Relaxed structures: AuCuSn3

One point defect at a time was put into AuCuSn3: Au-on-Cu antisite; Sn vacancy (5-fold site); Cu-on-Au antisite. The perfect cell has 30 atoms. Its lattice was held, and the atoms relaxed.

A neutral Au-on-Cu antisite in AuCuSn3 (P-1), 30-atom cell, relaxed in PBEsol:
30
Lattice="3.9627 -0.162 7.7065 -5.912 6.9164 -0.0242 -6.0336 -6.86 -0.0194" pbc="T T T"
Cu -3.985 2.869 0.434
Au -6.02 -4.283 0.538
Cu -7.895 2.861 0.47
Sn -9.988 -1.294 0.574
Sn -6.015 -1.324 0.561
Sn -1.977 -1.322 0.632
Sn -7.93 0.731 2.172
Sn -4.02 0.73 2.159
Sn -5.928 3.525 2.325
Sn -3.949 -3.251 2.398
Sn -0.012 0.553 2.444
Sn -2.045 3.587 2.376
Au -6.01 -1.465 3.428
Au -1.911 -1.462 3.511
Au -4.006 5.473 3.482
Au -3.945 -5.462 4.165
Au -5.964 1.36 4.183
Au -2.122 1.384 4.186
Sn -6.056 -3.656 5.247
Sn -1.995 -3.687 5.318
Sn -3.973 3.3 5.329
Sn -3.973 -0.856 5.379
Sn -7.984 -0.748 5.393
Sn -0.039 -0.897 5.575
Sn -5.798 1.186 7.015
Sn -1.986 1.248 7.048
Sn 1.822 1.165 7.015
Cu -4.051 -2.905 7.155
Cu -1.976 4.019 7.154
Cu -0.01 -2.964 7.277

A neutral Sn vacancy (5-fold site) in AuCuSn3 (P-1), 30-atom cell, relaxed in PBEsol:
29
Lattice="3.9627 -0.162 7.7065 -5.912 6.9164 -0.0242 -6.0336 -6.86 -0.0194" pbc="T T T"
Cu -3.996 2.699 0.424
Cu -7.937 2.767 0.442
Cu -6.012 -4.096 0.481
Sn -9.999 -1.417 0.57
Sn -2.013 -1.399 0.603
Sn -7.845 0.571 2.092
Sn -4.129 -3.206 2.282
Sn -7.81 -3.068 2.281
Sn -4.066 0.685 2.276
Sn -5.99 3.556 2.332
Sn 0.064 0.711 2.355
Au -1.98 -1.36 3.469
Au -5.871 -1.292 3.488
Au -4.114 5.503 3.479
Au -3.77 -5.381 4.098
Au -2.039 1.515 4.085
Au -6.158 1.477 4.273
Sn -6.011 -3.719 5.244
Sn -3.971 3.197 5.251
Sn -2.03 -3.488 5.44
Sn -8.043 -0.845 5.356
Sn -3.927 -0.843 5.556
Sn -0.074 -0.84 5.594
Sn 2.02 1.148 7.037
Sn -2.021 1.024 7.129
Sn -5.991 1.169 7.096
Cu -4.044 -3.019 7.215
Cu -0.033 -3.022 7.226
Cu -1.994 3.851 7.154

A neutral Cu-on-Au antisite in AuCuSn3 (P-1), 30-atom cell, relaxed in PBEsol:
30
Lattice="3.9627 -0.162 7.7065 -5.912 6.9164 -0.0242 -6.0336 -6.86 -0.0194" pbc="T T T"
Cu -6.04 -4.06 0.427
Cu -7.915 2.828 0.493
Cu -3.957 2.809 0.476
Sn -10.018 -1.315 0.582
Sn -6.022 -1.315 0.64
Sn -1.947 -1.347 0.611
Sn -7.949 0.712 2.241
Sn -3.986 0.686 2.215
Sn -0.027 0.704 2.222
Sn -4.064 -3.196 2.395
Sn -5.931 3.478 2.378
Sn -1.928 3.614 2.385
Cu -6.005 -1.405 3.405
Au -1.945 -1.504 3.515
Au -3.959 5.441 3.466
Au -4.082 -5.47 4.138
Au -2.004 1.368 4.172
Au -5.946 1.167 4.255
Sn -6.025 -3.545 5.233
Sn -1.993 -3.744 5.323
Sn -4.009 3.211 5.318
Sn -4.028 -0.851 5.366
Sn -7.945 -0.827 5.361
Sn 0.002 -0.846 5.49
Sn -1.976 1.214 7.029
Sn 1.96 1.214 7.039
Sn -5.954 1.26 7.13
Cu -4.05 -2.892 7.192
Cu -1.965 3.942 7.168
Cu -0.035 -2.915 7.277
